Computed properties of Mg3Hg5S5Te3 (P3m1)

Mg3Hg5S5Te3 was derived from Mg3Zn5S5Te3 (P3m1; itself made from ZnS by substitution) by replacing Zn by Hg.

Method
Our DFT code relaxed the cell in r2SCAN, with our DFT code's soft PAW datasets, plane waves to 500 eV, Gaussian smearing of 0.02 eV. A copy was also relaxed with PBEsol (our DFT code) and the machine-learned potential PET-OMat-S.

Computing times, on virtual CPUs of a shared AMD EPYC server
Method | k-points | One run
r2SCAN (our DFT code) | 7×7×1 | 1.8 min on 1 CPU
PBEsol (our DFT code) | 7×7×1 | 68 s on 1 CPU
TASK (GPAW) | 7×7×1 | not given
M06-2X (VASP) | 4×4×1 | not given
HSE06 (our DFT code) | 4×4×1 | 2.9 min on 2 CPUs
PET-OMat-S | n/a | under 1 s on 1 CPU
One run is the wall time to compute the 16-atom cell from scratch, at fixed geometry with those k-points, plus any analysis of its bands, orbitals and charges, which differs between methods.

The formation energy's elemental references include the S8 molecule.

Structure
Trigonal, P3m1 (No. 156), with a = 4.315 Å, c = 28.075 Å
Mg 1b (1/3, 2/3, 0.2574), 1c (2/3, 1/3, 0.3651), 1c (2/3, 1/3, 0.8831)
S 1b (1/3, 2/3, 0.1174), 1c (2/3, 1/3, 0.2368), 1b (1/3, 2/3, 0.3442), 1c (2/3, 1/3, 0.4530), 1b (1/3, 2/3, 0.5719)
Hg 1b (1/3, 2/3, 0.0266), 1c (2/3, 1/3, 0.1443), 1b (1/3, 2/3, 0.4793), 1c (2/3, 1/3, 0.5985), 1b (1/3, 2/3, 0.7446)
Te 1c (2/3, 1/3, 0.7006), 1b (1/3, 2/3, 0.8443), 1c (2/3, 1/3, 0.9828)

Stability
At 0 K, r2SCAN finds a vibration that is very soft or unstable.

Properties
Property | Method and value
Formation energy (eV/atom) | r2SCAN gives −0.628, PBEsol gives −0.520, PET-OMat-S gives −0.501
Volume per atom (Å³) | r2SCAN gives 28.29, PBEsol gives 27.68, PET-OMat-S gives 29.13
Bulk modulus (GPa) | PBEsol gives 49, PET-OMat-S gives 42
Shear modulus (GPa) | PBEsol gives 14, PET-OMat-S gives 13

It has no band gap in r2SCAN. M06-2X typically makes a semiconductor's gap 2.3 eV too wide. The hybrid M06-2X in the program VASP disagrees on the band gap, giving 2.00 eV.